Relaxed structures: Sc2HfPd3Ge3

One point defect at a time was put into Sc2HfPd3Ge3: Ge-on-Sc antisite; Ge vacancy (next to 2 Hf, 3 Pd and 4 Sc); Sc-on-Pd antisite (4-fold site). The perfect cell has 36 atoms. Its lattice was held, and the atoms relaxed.

A neutral Ge-on-Sc antisite in Sc2HfPd3Ge3 (Amm2), 36-atom cell, relaxed in r2SCAN:
36
Lattice="7.7349 0 0 3.8674 0 -6.7713 0 11.6979 0" pbc="T T T"
Sc 3.867 9.231 -6.75
Sc 7.735 2.533 -6.708
Pd 5.805 0.006 -6.526
Pd 9.664 0.006 -6.526
Pd 5.875 7.289 -5.696
Pd 9.594 7.289 -5.696
Pd 5.576 4.373 -5.611
Pd 9.894 4.373 -5.611
Ge 7.735 5.67 -5.111
Ge 5.83 9.765 -4.857
Ge 9.64 9.765 -4.857
Ge 5.775 1.915 -4.792
Ge 9.695 1.915 -4.792
Ge 3.867 6.271 -4.422
Hf 7.735 0.002 -4.276
Hf 3.867 11.658 -4.24
Sc 7.735 8.238 -3.453
Sc 7.735 3.336 -3.363
Sc 3.867 3.444 -3.414
Ge 3.867 8.623 -3.186
Pd 6.14 5.79 -3.126
Pd 9.33 5.79 -3.126
Pd 1.951 1.499 -2.273
Pd 5.784 1.499 -2.273
Pd 1.957 10.147 -2.311
Pd 5.778 10.147 -2.311
Ge 7.735 11.643 -1.509
Ge 3.867 0.069 -1.415
Ge 1.917 3.901 -1.389
Ge 5.818 3.901 -1.389
Ge 1.873 7.749 -1.413
Ge 5.862 7.749 -1.413
Hf 3.867 5.871 -1.12
Hf 7.735 5.815 -0.712
Sc 3.867 9.232 -0.064
Sc 7.735 2.358 -0.032

A neutral Ge-on-Sc antisite in Sc2HfPd3Ge3 (Amm2), 36-atom cell, relaxed in PBEsol:
36
Lattice="7.7234 0 0 3.8617 0 -6.7037 0 11.5692 0" pbc="T T T"
Sc 3.862 9.13 -6.682
Sc 7.723 2.503 -6.642
Pd 5.803 0.008 -6.465
Pd 9.644 0.008 -6.465
Pd 5.578 4.329 -5.552
Pd 9.869 4.329 -5.552
Pd 5.858 7.204 -5.628
Pd 9.589 7.204 -5.628
Ge 7.723 5.607 -5.062
Ge 5.826 9.652 -4.811
Ge 9.621 9.652 -4.811
Ge 5.767 1.901 -4.746
Ge 9.68 1.901 -4.746
Ge 3.862 6.164 -4.382
Hf 7.723 0.004 -4.237
Hf 3.862 11.532 -4.21
Sc 3.862 3.391 -3.367
Sc 7.723 8.153 -3.418
Sc 7.723 3.294 -3.327
Ge 3.862 8.53 -3.174
Pd 6.125 5.73 -3.098
Pd 9.322 5.73 -3.098
Pd 1.938 10.052 -2.285
Pd 5.785 10.052 -2.285
Pd 1.943 1.475 -2.245
Pd 5.78 1.475 -2.245
Ge 7.723 11.523 -1.48
Ge 3.862 0.059 -1.412
Ge 1.911 3.857 -1.373
Ge 5.812 3.857 -1.373
Ge 1.868 7.673 -1.4
Ge 5.856 7.673 -1.4
Hf 3.862 5.807 -1.114
Hf 7.723 5.756 -0.701
Sc 3.862 9.125 -0.064
Sc 7.723 2.336 -0.027

A neutral Ge vacancy (next to 2 Hf, 3 Pd and 4 Sc) in Sc2HfPd3Ge3 (Amm2), 36-atom cell, relaxed in r2SCAN:
35
Lattice="7.7349 0 0 3.8674 0 -6.7713 0 11.6979 0" pbc="T T T"
Sc 3.936 2.455 -6.743
Sc 7.667 2.455 -6.743
Pd 9.669 11.687 -6.483
Pd 5.801 0.043 -6.433
Pd 9.669 4.298 -5.65
Pd 5.801 4.444 -5.732
Pd 9.669 7.38 -5.66
Pd 5.801 7.4 -5.648
Ge 3.858 5.835 -4.864
Ge 7.745 5.835 -4.864
Ge 9.669 1.908 -4.765
Ge 5.801 9.779 -4.786
Ge 9.669 9.787 -4.78
Hf 3.901 11.69 -4.266
Hf 7.701 11.69 -4.266
Sc 3.93 3.382 -3.383
Sc 7.672 3.382 -3.383
Sc 3.857 8.29 -3.401
Sc 7.745 8.29 -3.401
Pd 5.801 5.782 -3.152
Pd 1.934 5.838 -3.129
Pd 5.801 1.497 -2.291
Pd 1.934 10.213 -2.27
Pd 5.801 10.201 -2.282
Pd 1.934 1.502 -2.211
Ge 3.877 0.014 -1.453
Ge 7.725 0.014 -1.453
Ge 1.934 3.91 -1.451
Ge 5.801 3.9 -1.394
Ge 1.934 7.778 -1.412
Ge 5.801 7.759 -1.434
Hf 3.875 5.848 -0.884
Hf 7.727 5.848 -0.884
Sc 3.883 9.252 -0.009
Sc 7.719 9.252 -0.009

A neutral Ge vacancy (next to 2 Hf, 3 Pd and 4 Sc) in Sc2HfPd3Ge3 (Amm2), 36-atom cell, relaxed in PBEsol:
35
Lattice="7.7234 0 0 3.8617 0 -6.7037 0 11.5692 0" pbc="T T T"
Sc 3.939 2.434 -6.666
Sc 7.646 2.434 -6.666
Pd 5.793 0.019 -6.396
Pd 9.654 11.561 -6.424
Pd 5.793 4.379 -5.667
Pd 9.654 4.279 -5.589
Pd 5.793 7.297 -5.587
Pd 9.654 7.281 -5.599
Ge 3.856 5.774 -4.804
Ge 7.729 5.774 -4.804
Ge 9.654 1.899 -4.729
Ge 5.793 9.66 -4.739
Ge 9.654 9.68 -4.733
Hf 3.909 0.007 -4.234
Hf 7.676 0.007 -4.234
Sc 3.935 3.329 -3.354
Sc 7.65 3.329 -3.354
Sc 3.852 8.209 -3.361
Sc 7.734 8.209 -3.361
Pd 5.793 5.725 -3.121
Pd 1.931 5.783 -3.102
Pd 5.793 1.469 -2.256
Pd 5.793 10.103 -2.254
Pd 1.931 1.471 -2.203
Pd 1.931 10.113 -2.247
Ge 1.931 3.863 -1.452
Ge 3.869 0.014 -1.433
Ge 7.717 0.014 -1.433
Ge 5.793 3.849 -1.375
Ge 1.931 7.701 -1.397
Ge 5.793 7.683 -1.418
Hf 3.866 5.781 -0.881
Hf 7.719 5.781 -0.881
Sc 3.877 9.146 -0.002
Sc 7.709 9.146 -0.002

A neutral Sc-on-Pd antisite (4-fold site) in Sc2HfPd3Ge3 (Amm2), 36-atom cell, relaxed in r2SCAN:
36
Lattice="7.7349 0 0 3.8674 0 -6.7713 0 11.6979 0" pbc="T T T"
Sc 3.947 2.476 -6.765
Sc 7.656 2.476 -6.765
Sc 3.873 9.233 -6.754
Sc 7.729 9.233 -6.754
Pd 9.669 11.683 -6.536
Pd 5.801 0.008 -6.439
Pd 9.669 4.337 -5.686
Pd 9.669 7.373 -5.667
Pd 5.801 4.341 -5.63
Pd 5.801 7.385 -5.635
Ge 9.669 1.919 -4.859
Ge 3.862 5.875 -4.896
Ge 7.74 5.875 -4.896
Ge 5.801 1.919 -4.757
Ge 9.669 9.749 -4.793
Ge 5.801 9.788 -4.751
Hf 3.806 11.678 -4.257
Hf 7.796 11.678 -4.257
Sc 3.809 3.483 -3.447
Sc 7.793 3.483 -3.447
Sc 3.872 8.277 -3.381
Sc 7.73 8.277 -3.381
Pd 1.934 5.867 -3.156
Pd 5.801 5.866 -3.137
Pd 1.934 1.598 -2.281
Pd 1.934 10.126 -2.284
Sc 5.801 1.314 -2.175
Pd 5.801 10.194 -2.248
Ge 5.801 3.915 -1.449
Ge 1.934 3.991 -1.413
Ge 1.934 7.755 -1.398
Ge 5.801 7.786 -1.412
Ge 3.741 11.626 -1.419
Ge 7.861 11.626 -1.419
Hf 3.882 5.874 -0.879
Hf 7.72 5.874 -0.879

A neutral Sc-on-Pd antisite (4-fold site) in Sc2HfPd3Ge3 (Amm2), 36-atom cell, relaxed in PBEsol:
36
Lattice="7.7234 0 0 3.8617 0 -6.7037 0 11.5692 0" pbc="T T T"
Sc 3.865 9.124 -6.679
Sc 7.72 9.124 -6.679
Pd 9.654 11.548 -6.472
Pd 5.793 0.006 -6.388
Pd 5.793 4.313 -5.586
Pd 9.654 4.31 -5.628
Pd 5.793 7.281 -5.579
Pd 9.654 7.274 -5.603
Ge 9.654 1.91 -4.815
Ge 3.858 5.806 -4.828
Ge 7.727 5.806 -4.828
Ge 5.793 1.913 -4.73
Ge 9.654 9.635 -4.745
Ge 5.793 9.67 -4.708
Hf 3.808 11.555 -4.222
Hf 7.777 11.555 -4.222
Sc 3.811 3.43 -3.408
Sc 7.774 3.43 -3.408
Sc 3.867 8.194 -3.338
Sc 7.718 8.194 -3.338
Pd 1.931 5.807 -3.12
Pd 5.793 5.808 -3.111
Pd 1.931 1.542 -2.263
Pd 1.931 10.042 -2.259
Sc 5.793 1.311 -2.168
Pd 5.793 10.088 -2.22
Ge 1.931 3.929 -1.408
Ge 5.793 3.882 -1.435
Ge 1.931 7.684 -1.384
Ge 5.793 7.703 -1.393
Ge 3.752 11.495 -1.398
Ge 7.833 11.495 -1.398
Hf 3.871 5.807 -0.875
Hf 7.714 5.807 -0.875
Sc 0.067 2.453 0
Sc 3.794 2.453 0
